Relaxed structures: BaCa3Pd

In BaCa3Pd, one Pd atom in 8 was replaced by Ni or Cd. All runs used one cell of 40 atoms, in which the atoms and the lattice relaxed.

BaCa3Pd (Pm-3m), relaxed in r2SCAN+rVV10:
{"group": "Pm-3m", "cell": {"a": 5.764}, "sites": [["Ba", "1a", 0, 0, 0], ["Ca", "3c", 0, 0.5, 0.5], ["Pd", "1b", 0.5, 0.5, 0.5]]}

BaCa3Pd (Pm-3m), relaxed in HSE06:
{"group": "Pm-3m", "cell": {"a": 5.849}, "sites": [["Ba", "1a", 0, 0, 0], ["Ca", "3c", 0, 0.5, 0.5], ["Pd", "1b", 0.5, 0.5, 0.5]]}

Ni substituting for Pd in BaCa3Pd (Pm-3m), 1 in 8, relaxed in r2SCAN:
{"group": "Pm-3m", "cell": {"a": 11.569}, "sites": [["Ba", "8g", 0.2502, 0.2502, 0.2502], ["Ca", "6e", 0, 0, 0.2461], ["Ca", "6f", 0.2498, 0.5, 0.5], ["Ca", "12h", 0, 0.2497, 0.5], ["Ni", "1a", 0, 0, 0], ["Pd", "1b", 0.5, 0.5, 0.5], ["Pd", "3c", 0, 0.5, 0.5], ["Pd", "3d", 0, 0, 0.5]]}

Ni substituting for Pd in BaCa3Pd (Pm-3m), 1 in 8, relaxed in PBEsol:
{"group": "Pm-3m", "cell": {"a": 11.397}, "sites": [["Ba", "8g", 0.2502, 0.2502, 0.2502], ["Ca", "6e", 0, 0, 0.2457], ["Ca", "6f", 0.2498, 0.5, 0.5], ["Ca", "12h", 0, 0.2497, 0.5], ["Ni", "1a", 0, 0, 0], ["Pd", "1b", 0.5, 0.5, 0.5], ["Pd", "3c", 0, 0.5, 0.5], ["Pd", "3d", 0, 0, 0.5]]}

Ni substituting for Pd in BaCa3Pd (Pm-3m), 1 in 8, relaxed in r2SCAN+rVV10:
{"group": "Pm-3m", "cell": {"a": 11.506}, "sites": [["Ba", "8g", 0.2502, 0.2502, 0.2502], ["Ca", "6e", 0, 0, 0.2461], ["Ca", "6f", 0.2498, 0.5, 0.5], ["Ca", "12h", 0, 0.2497, 0.5], ["Ni", "1a", 0, 0, 0], ["Pd", "1b", 0.5, 0.5, 0.5], ["Pd", "3c", 0, 0.5, 0.5], ["Pd", "3d", 0, 0, 0.5]]}

Ni substituting for Pd in BaCa3Pd (Pm-3m), 1 in 8, relaxed in HSE06:
{"group": "Pm-3m", "cell": {"a": 11.673}, "sites": [["Ba", "8g", 0.2502, 0.2502, 0.2502], ["Ca", "6e", 0, 0, 0.2457], ["Ca", "6f", 0.2498, 0.5, 0.5], ["Ca", "12h", 0, 0.2497, 0.5], ["Ni", "1a", 0, 0, 0], ["Pd", "1b", 0.5, 0.5, 0.5], ["Pd", "3c", 0, 0.5, 0.5], ["Pd", "3d", 0, 0, 0.5]]}

Cd substituting for Pd in BaCa3Pd (Pm-3m), 1 in 8, relaxed in r2SCAN:
{"group": "Pm-3m", "cell": {"a": 11.676}, "sites": [["Ba", "8g", 0.2495, 0.2495, 0.2495], ["Ca", "6e", 0, 0, 0.2629], ["Ca", "6f", 0.2505, 0.5, 0.5], ["Ca", "12h", 0, 0.2518, 0.5], ["Cd", "1a", 0, 0, 0], ["Pd", "1b", 0.5, 0.5, 0.5], ["Pd", "3c", 0, 0.5, 0.5], ["Pd", "3d", 0, 0, 0.5]]}

Cd substituting for Pd in BaCa3Pd (Pm-3m), 1 in 8, relaxed in PBEsol:
{"group": "Pm-3m", "cell": {"a": 11.504}, "sites": [["Ba", "8g", 0.2498, 0.2498, 0.2498], ["Ca", "6e", 0, 0, 0.2624], ["Ca", "6f", 0.2504, 0.5, 0.5], ["Ca", "12h", 0, 0.2516, 0.5], ["Cd", "1a", 0, 0, 0], ["Pd", "1b", 0.5, 0.5, 0.5], ["Pd", "3c", 0, 0.5, 0.5], ["Pd", "3d", 0, 0, 0.5]]}

Cd substituting for Pd in BaCa3Pd (Pm-3m), 1 in 8, relaxed in r2SCAN+rVV10:
{"group": "Pm-3m", "cell": {"a": 11.612}, "sites": [["Ba", "8g", 0.2494, 0.2494, 0.2494], ["Ca", "6e", 0, 0, 0.2624], ["Ca", "6f", 0.2504, 0.5, 0.5], ["Ca", "12h", 0, 0.2517, 0.5], ["Cd", "1a", 0, 0, 0], ["Pd", "1b", 0.5, 0.5, 0.5], ["Pd", "3c", 0, 0.5, 0.5], ["Pd", "3d", 0, 0, 0.5]]}

Cd substituting for Pd in BaCa3Pd (Pm-3m), 1 in 8, relaxed in HSE06:
{"group": "Pm-3m", "cell": {"a": 11.779}, "sites": [["Ba", "8g", 0.2499, 0.2499, 0.2499], ["Ca", "6e", 0, 0, 0.2636], ["Ca", "6f", 0.2505, 0.5, 0.5], ["Ca", "12h", 0, 0.2519, 0.5], ["Cd", "1a", 0, 0, 0], ["Pd", "1b", 0.5, 0.5, 0.5], ["Pd", "3c", 0, 0.5, 0.5], ["Pd", "3d", 0, 0, 0.5]]}
